Relaxed structures: Na2YScSeS3

In Na2YScSeS3, every Y atom was replaced by In, La or Lu. Each began in the structure of Na2YScSeS3, and the atoms and the lattice relaxed within its symmetry.

Na2YScSeS3 (Pm), relaxed in r2SCAN+SOC (our DFT code):
{"group": "Pm", "cell": {"a": 6.776, "b": 3.912, "c": 7.055, "beta": 108.96}, "sites": [["Na", "1a", 0.0095, 0, 0.0063], ["Na", "1b", 0.4936, 0.5, 0.0021], ["S", "1a", 0.2513, 0, 0.717], ["S", "1a", 0.7449, 0, 0.276], ["S", "1b", 0.2706, 0.5, 0.2791], ["Sc", "1a", 0.4954, 0, 0.4942], ["Se", "1b", 0.734, 0.5, 0.7307], ["Y", "1b", 0.0009, 0.5, 0.4946]]}

Na2YScSeS3 (Pm), relaxed in AM05 (SIESTA):
{"group": "Pm", "cell": {"a": 6.714, "b": 3.88, "c": 7.087, "beta": 108.73}, "sites": [["Na", "1a", 0.009, 0, 0.0077], ["Na", "1b", 0.4933, 0.5, 0.0016], ["S", "1a", 0.2509, 0, 0.7137], ["S", "1a", 0.7456, 0, 0.2787], ["S", "1b", 0.2718, 0.5, 0.2819], ["Sc", "1a", 0.4949, 0, 0.4934], ["Se", "1b", 0.7335, 0.5, 0.7282], ["Y", "1b", 0.001, 0.5, 0.4947]]}

Na2InScSeS3 (Pm), relaxed in PBEsol (our DFT code):
{"group": "Pm", "cell": {"a": 6.609, "b": 3.8, "c": 7.054, "beta": 108.61}, "sites": [["In", "1b", 0.0005, 0.5, 0.4976], ["Na", "1a", 0.0081, 0, 0.0092], ["Na", "1b", 0.4941, 0.5, 0.0025], ["S", "1a", 0.2422, 0, 0.7099], ["S", "1a", 0.7582, 0, 0.2824], ["S", "1b", 0.2673, 0.5, 0.2794], ["Sc", "1a", 0.4936, 0, 0.4913], ["Se", "1b", 0.736, 0.5, 0.7276]]}

Na2InScSeS3 (Pm), relaxed in r2SCAN+SOC (our DFT code):
{"group": "Pm", "cell": {"a": 6.657, "b": 3.83, "c": 7.063, "beta": 108.63}, "sites": [["In", "1b", 0.0005, 0.5, 0.4971], ["Na", "1a", 0.0081, 0, 0.009], ["Na", "1b", 0.4944, 0.5, 0.0022], ["S", "1a", 0.2413, 0, 0.7108], ["S", "1a", 0.7584, 0, 0.2816], ["S", "1b", 0.2658, 0.5, 0.2789], ["Sc", "1a", 0.4938, 0, 0.4923], ["Se", "1b", 0.7378, 0.5, 0.7281]]}

Na2InScSeS3 (Pm), relaxed in AM05 (SIESTA):
{"group": "Pm", "cell": {"a": 6.634, "b": 3.819, "c": 7.127, "beta": 108.53}, "sites": [["In", "1b", 0.0005, 0.5, 0.4987], ["Na", "1a", 0.0074, 0, 0.0093], ["Na", "1b", 0.4946, 0.5, 0.0028], ["S", "1a", 0.2442, 0, 0.7088], ["S", "1a", 0.7572, 0, 0.2837], ["S", "1b", 0.269, 0.5, 0.2807], ["Sc", "1a", 0.4929, 0, 0.4903], ["Se", "1b", 0.7343, 0.5, 0.7258]]}

Na2LaScSeS3 (Pm), relaxed in PBEsol (our DFT code):
{"group": "Pm", "cell": {"a": 6.948, "b": 3.998, "c": 7.043, "beta": 109.86}, "sites": [["La", "1b", 0.9988, 0.5, 0.4922], ["Na", "1a", 0.014, 0, 0.0027], ["Na", "1b", 0.4922, 0.5, 0.002], ["S", "1a", 0.2655, 0, 0.7204], ["S", "1a", 0.7263, 0, 0.2729], ["S", "1b", 0.2799, 0.5, 0.2804], ["Sc", "1a", 0.4955, 0, 0.4952], ["Se", "1b", 0.7277, 0.5, 0.7341]]}

Na2LaScSeS3 (Pm), relaxed in r2SCAN+SOC (our DFT code):
{"group": "Pm", "cell": {"a": 7.021, "b": 4.036, "c": 7.09, "beta": 109.91}, "sites": [["La", "1b", 0.9988, 0.5, 0.4923], ["Na", "1a", 0.0145, 0, 0.0019], ["Na", "1b", 0.4926, 0.5, 0.0022], ["S", "1a", 0.2656, 0, 0.722], ["S", "1a", 0.7258, 0, 0.272], ["S", "1b", 0.2789, 0.5, 0.2788], ["Sc", "1a", 0.4958, 0, 0.4958], ["Se", "1b", 0.7281, 0.5, 0.7351]]}

Na2LaScSeS3 (Pm), relaxed in AM05 (SIESTA):
{"group": "Pm", "cell": {"a": 6.962, "b": 4.014, "c": 7.12, "beta": 109.74}, "sites": [["La", "1b", 0.9993, 0.5, 0.4929], ["Na", "1a", 0.0121, 0, 0.003], ["Na", "1b", 0.4925, 0.5, 0.0018], ["S", "1a", 0.2668, 0, 0.7194], ["S", "1a", 0.7258, 0, 0.2739], ["S", "1b", 0.2816, 0.5, 0.282], ["Sc", "1a", 0.4954, 0, 0.4947], ["Se", "1b", 0.7265, 0.5, 0.7323]]}

Na2LuScSeS3 (Pm), relaxed in PBEsol (our DFT code):
{"group": "Pm", "cell": {"a": 6.626, "b": 3.828, "c": 7.015, "beta": 108.55}, "sites": [["Lu", "1b", 0.0014, 0.5, 0.4945], ["Na", "1a", 0.0092, 0, 0.0076], ["Na", "1b", 0.4935, 0.5, 0.0019], ["S", "1a", 0.2455, 0, 0.7134], ["S", "1a", 0.7511, 0, 0.2793], ["S", "1b", 0.2675, 0.5, 0.2808], ["Sc", "1a", 0.4951, 0, 0.4937], ["Se", "1b", 0.7367, 0.5, 0.7288]]}

Na2LuScSeS3 (Pm), relaxed in r2SCAN+SOC (our DFT code):
{"group": "Pm", "cell": {"a": 6.691, "b": 3.864, "c": 7.038, "beta": 108.65}, "sites": [["Lu", "1b", 0.0014, 0.5, 0.4946], ["Na", "1a", 0.0089, 0, 0.0072], ["Na", "1b", 0.4939, 0.5, 0.002], ["S", "1a", 0.2451, 0, 0.714], ["S", "1a", 0.7516, 0, 0.2789], ["S", "1b", 0.2666, 0.5, 0.2799], ["Sc", "1a", 0.4953, 0, 0.4942], ["Se", "1b", 0.7373, 0.5, 0.7293]]}

Na2LuScSeS3 (Pm), relaxed in AM05 (SIESTA):
{"group": "Pm", "cell": {"a": 6.637, "b": 3.834, "c": 7.075, "beta": 108.43}, "sites": [["Lu", "1b", 0.0015, 0.5, 0.4947], ["Na", "1a", 0.0087, 0, 0.0083], ["Na", "1b", 0.4937, 0.5, 0.0017], ["S", "1a", 0.2452, 0, 0.7115], ["S", "1a", 0.7516, 0, 0.281], ["S", "1b", 0.2681, 0.5, 0.2824], ["Sc", "1a", 0.4948, 0, 0.4934], ["Se", "1b", 0.7364, 0.5, 0.7271]]}

Na2LaScSeS3 (Pm), held on the lattice of Na2YScSeS3, relaxed in r2SCAN (our DFT code):
{"group": "Pm", "cell": {"a": 6.777, "b": 3.912, "c": 7.056, "beta": 108.96}, "sites": [["La", "1b", 0.9991, 0.5, 0.4931], ["Na", "1a", 0.0128, 0, 0.0047], ["Na", "1b", 0.4914, 0.5, 0.0016], ["S", "1a", 0.2675, 0, 0.7294], ["S", "1a", 0.7256, 0, 0.2631], ["S", "1b", 0.2791, 0.5, 0.2745], ["Sc", "1a", 0.4963, 0, 0.4952], ["Se", "1b", 0.7281, 0.5, 0.7384]]}

Na2LaScSeS3 (Pm), held on the lattice of Na2YScSeS3, relaxed in PBEsol (our DFT code):
{"group": "Pm", "cell": {"a": 6.705, "b": 3.872, "c": 7.026, "beta": 108.86}, "sites": [["La", "1b", 0.9991, 0.5, 0.493], ["Na", "1a", 0.013, 0, 0.0054], ["Na", "1b", 0.4908, 0.5, 0.0015], ["S", "1a", 0.2675, 0, 0.7279], ["S", "1a", 0.7257, 0, 0.2639], ["S", "1b", 0.2801, 0.5, 0.2761], ["Sc", "1a", 0.4962, 0, 0.4947], ["Se", "1b", 0.7276, 0.5, 0.7376]]}

Na2LaScSeS3 (Pm), held on the lattice of Na2YScSeS3, relaxed in r2SCAN+SOC (our DFT code):
{"group": "Pm", "cell": {"a": 6.776, "b": 3.912, "c": 7.055, "beta": 108.96}, "sites": [["La", "1b", 0.9991, 0.5, 0.4931], ["Na", "1a", 0.0128, 0, 0.0047], ["Na", "1b", 0.4914, 0.5, 0.0016], ["S", "1a", 0.2675, 0, 0.7294], ["S", "1a", 0.7257, 0, 0.2631], ["S", "1b", 0.2791, 0.5, 0.2745], ["Sc", "1a", 0.4963, 0, 0.4951], ["Se", "1b", 0.7281, 0.5, 0.7384]]}

Na2LaScSeS3 (Pm), held on the lattice of Na2YScSeS3, relaxed in AM05 (SIESTA):
{"group": "Pm", "cell": {"a": 6.715, "b": 3.88, "c": 7.087, "beta": 108.73}, "sites": [["La", "1b", 0.9993, 0.5, 0.4935], ["Na", "1a", 0.012, 0, 0.006], ["Na", "1b", 0.4912, 0.5, 0.0011], ["S", "1a", 0.2686, 0, 0.7272], ["S", "1a", 0.7249, 0, 0.2646], ["S", "1b", 0.2815, 0.5, 0.2772], ["Sc", "1a", 0.4958, 0, 0.4942], ["Se", "1b", 0.7267, 0.5, 0.7362]]}
